NaCoS2O8 (Pnnm)

The starting structure is that of NaAuS2O8 (P21/c), with Au replaced by Co.

Method
VASP relaxed the atoms and the lattice in PBE+U, with PBE PAW potentials (O, Na_pv, S, Co), a 520 eV cutoff, Gaussian smearing of 0.05 eV, U = 3.32 eV on Co d and 6×2×6 k-points along the computed cell's own vectors. r2SCAN was run once at that geometry, with no U, from the same starting spins. The spins are collinear and spin–orbit coupling is left out, so no moment has an orbital part. An atom's moment is the part within a sphere round it, so the atoms' moments needn't add up to the cell's. In a test, such moments on V to Ni lay typically 0.2 to 0.4 μB from measured ordered moments. In a test, a search of spin orders like the one below ended with antiparallel spins for three in four known antiferromagnets, and with parallel ones for seven in eight ferromagnets.

Computing times, on virtual CPUs of a shared server
Method | k-points | Work | Runs | Total CPU time
PBE+U (VASP) | 6×2×6 | 1 cell of 24 atoms, relaxed | 12 | 10 h
r2SCAN (VASP) | 6×2×6 | 1 cell of 24 atoms, fixed geometry | 1 | 2.4 h
A total includes any relaxation, mostly from another method's geometry, and further runs for band edges, spin states, other properties or references, whose cells and meshes can differ.

The atoms moved far, or the cell changed much in shape, as it relaxed. So its bonds may not be those of the starting structure. The PBE+U formation energy is against the pure elements, each relaxed by the same method but with no U on Co. It includes the fitted corrections of Wang et al. (2021) that the Materials Project uses: −0.687 eV for each O and −1.638 eV for each Co. In a test on known compounds, such values lay typically 0.05 eV per atom from measured enthalpies, and over 0.18 in one case of ten. It doesn't show whether the crystal is stable against other compounds.

Structure
The crystal is orthorhombic (Pnnm). Its 24-atom cell in POSCAR format:
NaCoS2O8
1.0
4.6693 0 -0.239
0 9.9831 0
-4.3216 0 7.0338
O Na S Co
16 2 4 2
Direct
0.4157 0.3962 0.6704
0.5843 0.6038 0.3296
0.4157 0.1038 0.1704
0.6979 0.1634 0
0.3021 0.6634 0.5
0.9251 0.6038 0.6704
0.3021 0.8366 0
0.5843 0.8962 0.8296
0.3077 0.3216 0
0.0749 0.3962 0.3296
0.9251 0.8962 0.1704
0.3077 0.1784 0.5
0.6979 0.3366 0.5
0.6923 0.6784 0
0.0749 0.1038 0.8296
0.6923 0.8216 0.5
0 0 0.5
0 0.5 0
0.3871 0.1819 0
0.3871 0.3181 0.5
0.6129 0.8181 0
0.6129 0.6819 0.5
0 0 0
0 0.5 0.5

Spin moments in μB, in the same order of atoms:
PBE+U: −0.03 −0.03 −0.03 0.03 0.03 −0.03 0.03 −0.03 0.00 −0.03 −0.03 0.00 0.03 0.00 −0.03 0.00 0.00 0.00 0.01 0.01 0.01 0.01 2.03 2.03
r2SCAN: 0.00 0.00 0.00 0.00 0.00 0.00 0.00 0.00 0.00 0.00 0.00 0.00 0.00 0.00 0.00 0.00 0.00 0.00 0.00 0.00 0.00 0.00 0.01 0.01

Results
Property | Method and value
Net spin moment of the 24-atom cell | PBE+U gives 4.00 μB, r2SCAN gives 0.02 μB
Formation energy | PBE+U gives −1.819 eV/atom
Volume | PBE+U gives 13.23 Å³ per atom

In PBE+U the state given has parallel spins, and a gap at the computed k-points. Its spins started with sizes of 0.6 μB on Co. The crystal was first relaxed from a start with parallel spins, and one other pattern of signs was then tried at that geometry. The first state is the one given. The other had no atom with a moment of 0.1 μB or more, with a net moment of 0.00 μB for this cell, and lay 604 meV per atom of Co above it. An order that wasn't tried may lie lower. The same was done from high starting moments on Co, which ended 19 meV per atom higher, with up to 3.1 μB on Co. The relaxation kept the symmetry of the atoms and their starting spins. Any distortions of under 0.02 Å were then averaged out. The crystal started in the space group P21/c and ended in Pnnm. r2SCAN reached another spin state than PBE+U did.